Relaxed structures: CsAu

A uniaxial stress strained CsAu along [001]. Positive strain is tensile. The atoms and the rest of the lattice relaxed, so that the only stress is the imposed one.

CsAu (Pm-3m), -2.4% uniaxial strain along [001], relaxed in PBE:
{"group": "P4/mmm", "cell": {"a": 4.397, "c": 4.267}, "sites": [["Au", "1d", 0.5, 0.5, 0.5], ["Cs", "1a", 0, 0, 0]]}

CsAu (Pm-3m), -1.2% uniaxial strain along [001], relaxed in PBE:
{"group": "P4/mmm", "cell": {"a": 4.384, "c": 4.319}, "sites": [["Au", "1d", 0.5, 0.5, 0.5], ["Cs", "1a", 0, 0, 0]]}

CsAu (Pm-3m), +1.2% uniaxial strain along [001], relaxed in PBE:
{"group": "P4/mmm", "cell": {"a": 4.359, "c": 4.424}, "sites": [["Au", "1d", 0.5, 0.5, 0.5], ["Cs", "1a", 0, 0, 0]]}

CsAu (Pm-3m), +2.4% uniaxial strain along [001], relaxed in PBE:
{"group": "P4/mmm", "cell": {"a": 4.347, "c": 4.477}, "sites": [["Au", "1d", 0.5, 0.5, 0.5], ["Cs", "1a", 0, 0, 0]]}

CsAu (Pm-3m), +2.4% uniaxial strain along [001], other dimensions held, relaxed in PBE:
{"group": "P4/mmm", "cell": {"a": 4.372, "c": 4.477}, "sites": [["Au", "1d", 0.5, 0.5, 0.5], ["Cs", "1a", 0, 0, 0]]}
